Relaxed structures: CdSe

Biaxial strain was applied to CdSe in the (100) plane. Positive strain is tensile. The atoms and the rest of the lattice relaxed, so that the only stress is the imposed one.

CdSe (P42/mnm), relaxed in HSE06 (VASP):
{"group": "P4_2/mnm", "cell": {"a": 7.478, "c": 4.368}, "sites": [["Cd", "4f", 0.1772, 0.1772, 0], ["Se", "4g", 0.1833, 0.8167, 0]]}

CdSe (P42/mnm), +1.5% biaxial strain in the (100) plane, relaxed in HSE06 (VASP):
{"group": "Pnnm", "cell": {"a": 7.288, "b": 7.589, "c": 4.434}, "sites": [["Cd", "4g", 0.1691, 0.1859, 0], ["Se", "4g", 0.1999, 0.8294, 0]]}

CdSe (P42/mnm), +1.5% biaxial strain in the (100) plane, relaxed in PBEsol (GPAW):
{"group": "Pnnm", "cell": {"a": 7.015, "b": 7.503, "c": 4.383}, "sites": [["Cd", "4g", 0.1455, 0.2054, 0], ["Se", "4g", 0.2267, 0.854, 0]]}

CdSe (P42/mnm), +1.5% biaxial strain in the (100) plane, relaxed in r2SCAN (VASP):
{"group": "Pnnm", "cell": {"a": 7.07, "b": 7.564, "c": 4.444}, "sites": [["Cd", "4g", 0.1454, 0.2042, 0], ["Se", "4g", 0.2286, 0.8526, 0]]}

CdSe (P42/mnm), +3% biaxial strain in the (100) plane, relaxed in HSE06 (VASP):
{"group": "Pnnm", "cell": {"a": 7.127, "b": 7.701, "c": 4.5}, "sites": [["Cd", "4g", 0.1686, 0.1866, 0], ["Se", "4g", 0.2087, 0.8337, 0]]}

CdSe (P42/mnm), +3% biaxial strain in the (100) plane, relaxed in PBEsol (GPAW):
{"group": "Pnnm", "cell": {"a": 6.915, "b": 7.614, "c": 4.447}, "sites": [["Cd", "4g", 0.1548, 0.1984, 0], ["Se", "4g", 0.226, 0.849, 0]]}

CdSe (P42/mnm), +3% biaxial strain in the (100) plane, relaxed in r2SCAN (VASP):
{"group": "Pnnm", "cell": {"a": 6.974, "b": 7.676, "c": 4.509}, "sites": [["Cd", "4g", 0.1555, 0.1966, 0], ["Se", "4g", 0.227, 0.8467, 0]]}

CdSe (P42/mnm), +4.5% biaxial strain in the (100) plane, relaxed in HSE06 (VASP):
{"group": "Pnnm", "cell": {"a": 6.981, "b": 7.813, "c": 4.565}, "sites": [["Cd", "4g", 0.1702, 0.186, 0], ["Se", "4g", 0.2151, 0.836, 0]]}

CdSe (P42/mnm), +4.5% biaxial strain in the (100) plane, relaxed in PBEsol (GPAW):
{"group": "Pnnm", "cell": {"a": 6.795, "b": 7.725, "c": 4.512}, "sites": [["Cd", "4g", 0.1623, 0.1931, 0], ["Se", "4g", 0.2274, 0.846, 0]]}

CdSe (P42/mnm), +4.5% biaxial strain in the (100) plane, relaxed in r2SCAN (VASP):
{"group": "Pnnm", "cell": {"a": 6.85, "b": 7.788, "c": 4.575}, "sites": [["Cd", "4g", 0.163, 0.1916, 0], ["Se", "4g", 0.2285, 0.8439, 0]]}

CdSe (P42/mnm), +4.5% biaxial strain in the (100) plane, other dimensions held, relaxed in HSE06 (VASP):
{"group": "Pnnm", "cell": {"a": 7.477, "b": 7.813, "c": 4.565}, "sites": [["Cd", "4g", 0.1756, 0.1791, 0], ["Se", "4g", 0.1912, 0.8227, 0]]}

CdSe (P42/mnm), +4.5% biaxial strain in the (100) plane, other dimensions held, relaxed in PBEsol (GPAW):
{"group": "Pnnm", "cell": {"a": 7.392, "b": 7.725, "c": 4.512}, "sites": [["Cd", "4g", 0.1758, 0.1795, 0], ["Se", "4g", 0.1913, 0.8235, 0]]}

CdSe (P42/mnm), +4.5% biaxial strain in the (100) plane, other dimensions held, relaxed in r2SCAN (VASP):
{"group": "Pnnm", "cell": {"a": 7.452, "b": 7.788, "c": 4.575}, "sites": [["Cd", "4g", 0.1744, 0.1794, 0], ["Se", "4g", 0.1937, 0.8226, 0]]}
